Relaxed structures: Zr2AuAg

Films of Zr2AuAg with (110) faces were cut to different thicknesses. Each has the bulk's composition, and bare surfaces. The in-plane lattice was held at the bulk's, and all atoms relaxed.

Zr2AuAg (P4mm), relaxed in PBEsol:
{"group": "P4mm", "cell": {"a": 3.477, "c": 6.399}, "sites": [["Ag", "1a", 0, 0, 0.5314], ["Au", "1b", 0.5, 0.5, 0.7704], ["Zr", "1a", 0, 0, 0.9985], ["Zr", "1b", 0.5, 0.5, 0.2935]]}

Zr2AuAg (P4mm), relaxed in r2SCAN+SOC:
{"group": "P4mm", "cell": {"a": 3.51, "c": 6.454}, "sites": [["Ag", "1a", 0, 0, 0.5319], ["Au", "1b", 0.5, 0.5, 0.7711], ["Zr", "1a", 0, 0, 0.9972], ["Zr", "1b", 0.5, 0.5, 0.2937]]}

The (110) surface of Zr2AuAg (P4mm), 4.9 Å film, relaxed in r2SCAN:
8
Lattice="6.4658 0 0 0 4.9667 0 0 0 15.4592" pbc="T T F"
Ag 3.053 2.483 6.268
Au 1.487 0 6.438
Zr 4.471 0 6.698
Zr 0.08 2.483 6.658
Zr 0.08 0 8.802
Zr 4.471 2.483 8.761
Au 1.487 2.483 9.021
Ag 3.053 0 9.191

The (110) surface of Zr2AuAg (P4mm), 4.9 Å film, relaxed in PBEsol:
8
Lattice="6.3992 0 0 0 4.9167 0 0 0 15.4592" pbc="T T F"
Ag 3.017 2.458 6.324
Au 1.47 0 6.47
Zr 0.065 2.458 6.647
Zr 4.445 0 6.691
Zr 0.065 0 8.812
Zr 4.445 2.458 8.768
Au 1.47 2.458 8.989
Ag 3.017 0 9.135

The (110) surface of Zr2AuAg (P4mm), 4.9 Å film, relaxed in r2SCAN+SOC:
8
Lattice="6.4539 0 0 0 4.9645 0 0 0 15.4592" pbc="T T F"
Ag 3.048 2.482 6.272
Au 1.477 0 6.449
Zr 4.463 0 6.694
Zr 0.087 2.482 6.653
Zr 0.087 0 8.806
Zr 4.463 2.482 8.766
Au 1.477 2.482 9.01
Ag 3.048 0 9.187

The (110) surface of Zr2AuAg (P4mm), 7.4 Å film, relaxed in r2SCAN:
12
Lattice="6.4658 0 0 0 4.9667 0 0 0 17.9184" pbc="T T F"
Ag 3.088 2.483 6.415
Au 1.44 0 6.455
Zr 4.505 0 6.601
Zr 0.079 2.483 6.606
Zr 0.007 0 8.959
Ag 2.988 0 8.959
Au 1.522 2.483 8.959
Zr 4.535 2.483 8.959
Zr 4.505 0 11.317
Zr 0.079 2.483 11.312
Au 1.44 0 11.463
Ag 3.088 2.483 11.504

The (110) surface of Zr2AuAg (P4mm), 7.4 Å film, relaxed in PBEsol:
12
Lattice="6.3992 0 0 0 4.9167 0 0 0 17.9184" pbc="T T F"
Au 1.428 0 6.494
Ag 3.049 2.458 6.46
Zr 4.475 0 6.614
Zr 0.06 2.458 6.615
Zr 0.008 0 8.959
Ag 2.969 0 8.959
Au 1.499 2.458 8.959
Zr 4.494 2.458 8.959
Zr 4.475 0 11.304
Zr 0.06 2.458 11.303
Au 1.428 0 11.425
Ag 3.049 2.458 11.458

The (110) surface of Zr2AuAg (P4mm), 7.4 Å film, relaxed in r2SCAN+SOC:
12
Lattice="6.4539 0 0 0 4.9645 0 0 0 17.9184" pbc="T T F"
Ag 3.082 2.482 6.416
Au 1.434 0 6.463
Zr 4.493 0 6.597
Zr 0.086 2.482 6.607
Zr 0.008 0 8.959
Ag 2.982 0 8.959
Au 1.516 2.482 8.959
Zr 4.527 2.482 8.959
Zr 4.493 0 11.321
Zr 0.086 2.482 11.312
Au 1.434 0 11.456
Ag 3.082 2.482 11.502

The (110) surface of Zr2AuAg (P4mm), 9.8 Å film, relaxed in r2SCAN:
16
Lattice="6.4658 0 0 0 4.9667 0 0 0 20.3776" pbc="T T F"
Ag 3.088 2.483 6.387
Au 1.445 0 6.46
Zr 4.485 0 6.603
Zr 0.092 2.483 6.573
Zr 6.46 0 8.935
Au 1.487 2.483 8.948
Zr 4.571 2.483 8.897
Ag 3.021 0 9.004
Au 1.487 0 11.429
Ag 3.021 2.483 11.374
Zr 6.46 2.483 11.442
Zr 4.571 0 11.48
Zr 0.092 0 13.804
Zr 4.485 2.483 13.775
Au 1.445 2.483 13.918
Ag 3.088 0 13.99

The (110) surface of Zr2AuAg (P4mm), 9.8 Å film, relaxed in PBEsol:
16
Lattice="6.3992 0 0 0 4.9167 0 0 0 20.3776" pbc="T T F"
Ag 3.05 2.458 6.449
Au 1.43 0 6.509
Zr 4.455 0 6.624
Zr 0.073 2.458 6.594
Zr 6.394 0 8.948
Zr 4.527 2.458 8.914
Ag 2.996 0 9.012
Au 1.47 2.458 8.963
Au 1.47 0 11.415
Ag 2.996 2.458 11.365
Zr 6.394 2.458 11.429
Zr 4.527 0 11.464
Zr 0.073 0 13.783
Zr 4.455 2.458 13.754
Ag 3.05 0 13.929
Au 1.43 2.458 13.868

The (110) surface of Zr2AuAg (P4mm), 9.8 Å film, relaxed in r2SCAN+SOC:
16
Lattice="6.4539 0 0 0 4.9645 0 0 0 20.3776" pbc="T T F"
Ag 3.083 2.482 6.39
Au 1.439 0 6.47
Zr 4.475 0 6.601
Zr 0.099 2.482 6.574
Zr 6.453 0 8.939
Au 1.481 2.482 8.948
Zr 4.56 2.482 8.9
Ag 3.013 0 9.004
Au 1.481 0 11.43
Ag 3.013 2.482 11.374
Zr 6.453 2.482 11.439
Zr 4.56 0 11.478
Zr 0.099 0 13.804
Zr 4.475 2.482 13.777
Au 1.439 2.482 13.907
Ag 3.083 0 13.988
